SnGeSeTe (Pmmm)

The starting structure is that of GeTe (Fm-3m), with 1/2 of the Te replaced by Se and 1/2 of the Ge replaced by Sn in one ordered arrangement.

How was it computed?
Structure relaxed by r2SCAN in the program VASP. Relaxed separately: PBEsol (VASP) and the machine-learned potential PET-MAD-S 1.6.

Computing times, on virtual CPUs of a shared Intel Xeon server
Method | k-points | One run
r2SCAN (VASP) | 4×4×4 | not given
r2SCAN (GPAW) | 4×4×4 | 7.8 min on 8 CPUs
PBEsol (VASP) | 4×4×4 | not given
rSCAN (VASP) | 4×4×4 | not given
r2SCAN-L (VASP) | 4×4×4 | not given
HSE06 (VASP) | 3×3×3 | not given
PET-MAD-S 1.6 | n/a | under 1 s on 1 CPU
One run is the wall time to compute the 8-atom cell from scratch, at fixed geometry with those k-points, plus any analysis of its bands, orbitals and charges, which differs between methods. Semilocal runs correct the energies, forces and stresses of HSE06 (VASP) for a coarse k-mesh, and a single run's time leaves them out.

A machine-learned potential finds that this structure, once disturbed, distorts and gains at least 44 meV per atom.

What does the calculation predict?
Property | Method and value
Formation energy (eV/atom) | r2SCAN gives −0.139, PBEsol gives −0.204, PET-MAD-S 1.6 gives −0.150
Volume per atom (Å³) | r2SCAN gives 27.18, PBEsol gives 26.29, PET-MAD-S 1.6 gives 27.42
Bulk modulus (GPa) | PBEsol gives 55, PET-MAD-S 1.6 gives 47
Shear modulus (GPa) | PBEsol gives 37, PET-MAD-S 1.6 gives 28
Debye temperature from elasticity (K) | PBEsol gives 269, PET-MAD-S 1.6 gives 238
Highest TO phonon at Γ (cm⁻¹) | PBEsol gives 139, PET-MAD-S 1.6 gives 113

It has no band gap in r2SCAN. It has none in HSE06 either.

What is known of its stability?
The polar vibrations of monochalcogenides of Ge, Sn or Pb are sensitive to the pseudopotential, the basis and, with a narrow gap or none, the k-mesh. Under one functional, two programs can differ on them by tens of cm⁻¹, and even on whether the cell is stable, so a difference between methods needn't come from the functional. At 0 K, PBEsol finds it unstable, with imaginary vibration at the zone centre (down to 116i cm⁻¹).

Where are the atoms?
The crystal is orthorhombic (Pmmm). Its primitive cell in POSCAR format:
SnGeSeTe
1.0
6.0078 0 0
0 6.0142 0
0 0 6.0178
Ge Se Sn Te
2 2 2 2
Direct
0.5 0 0.5
0.5 0.5 0
0 0.5 0
0.5 0 0
0 0 0
0 0.5 0.5
0.5 0.5 0.5
0 0 0.5